Trigonal CdCuSe2 from first principles

The starting structure is that of CdS (F-43m), with S replaced by Se and half of the Cd replaced by Cu in one ordered arrangement.

Method
PBEsol: plane-wave DFT (Quantum ESPRESSO), gave the structure
MACE-MPA-0: machine-learned potential, relaxed for itself

Computing times, on virtual CPUs of a shared server
Method | k-points | One run
PBEsol (Quantum ESPRESSO) | 10×10×10 | 1.8 min on 4 CPUs
MACE-MPA-0 | n/a | under 1 s on 1 CPU
One run is the wall time to compute the 4-atom cell from scratch, at fixed geometry with those k-points, plus any analysis of its bands, orbitals and charges, which differs between methods.

The density of states is a broadened average over interpolated bands, and can be 20% or more from the value at the Fermi level itself. The Fermi velocity is from interpolated bands, which at times puts it 10 to 20% too low.

Structure
The crystal is trigonal (R3m). Its primitive cell in JSON:
{"lattice_angstrom": [[-4.0097, 0.0, 0.0], [2.0049, -3.4725, 0.0], [2.0049, 1.1575, 6.7317]], "species": ["Cu", "Se", "Se", "Cd"], "fractional": [[0.0062, 0.0031, 0.0093], [0.7718, 0.8859, 0.6577], [0.7326, 0.3663, 0.0989], [0.9894, 0.4947, 0.4842]]}

Properties
Property | PBEsol | MACE-MPA-0
Formation energy (eV/atom) | −0.259 | −0.310
Volume per atom (Å³) | 23.43 | 25.17
Bulk modulus (GPa) | n/a | 44
Density of states at E_F (states/eV per atom) | 0.55 | n/a
Highest phonon at Γ (cm⁻¹) | n/a | 171
Mean Fermi velocity (10⁵ m/s) | 4.2 | n/a

It has no band gap in PBEsol, and the states at the Fermi level are mainly Se p and Cu d.

Stability
At 0 K, local-orbital PBE in the program SIESTA finds no imaginary vibration at the zone centre.